Crystal record: HfZrTiSiS8 (I-4)

This crystal was built from HfZrTi2O8 (I-4; itself made from ZrO2 by substitution) by replacing 50% of the Ti by Si in an ordered pattern, then replacing O by S.

Structure relaxed by PBEsol in the program GPAW. Also run on that structure: the hybrid HSE06 (VASP). Relaxed separately: the machine-learned potential MACE-MPA-0+D3(BJ).

Computing times, on virtual CPUs of a shared Intel Xeon server
Method | k-points | One run
PBEsol (GPAW) | 6×6×6 | 4.5 min on 8 CPUs
r2SCAN (VASP) | 6×6×6 | not given
HSE06 (VASP) | 3×3×3 | not given
MACE-MPA-0+D3(BJ) | n/a | under 1 s on 1 CPU
One run is the wall time to compute the 12-atom cell from scratch, at fixed geometry with those k-points, plus any analysis of its bands, orbitals and charges, which differs between methods.

A machine-learned potential finds that this structure, once disturbed, distorts and gains at least 25 meV per atom. The formation energy's elemental references include the S8 molecule.

data_HfZrTiSiS8
_symmetry_space_group_name_H-M 'I-4'
_symmetry_Int_Tables_number 82
_cell_length_a 5.937
_cell_length_b 5.937
_cell_length_c 12.771
_cell_angle_alpha 90
_cell_angle_beta 90
_cell_angle_gamma 90
loop_
_atom_site_label
_atom_site_fract_x
_atom_site_fract_y
_atom_site_fract_z
S1 0.324 0.2994 0.1654
S2 0.2603 0.3079 0.4095
Si1 0 0 0
Ti1 0.5 0 0.25
Zr1 0 0 0.5
Hf1 0 0.5 0.25

At 0 K, local-orbital AM05 in the program SIESTA finds no imaginary vibration at the zone centre, though MACE-MPA-0+D3(BJ) finds it unstable, with imaginary vibration at the zone centre (down to 77i cm⁻¹).

Property | PBEsol | HSE06 | MACE-MPA-0+D3(BJ)
Band gap (eV) | 0.51 | 1.29 | n/a
Formation energy (eV/atom) | −1.165 | n/a | −1.226
Volume per atom (Å³) | 18.76 | n/a | 18.74
Harmonic-mean hole mass (m_e) | 0.62 | n/a | n/a

In PBEsol the gap is nearly direct; the valence edge is mainly S p; the conduction edge is mainly Ti d.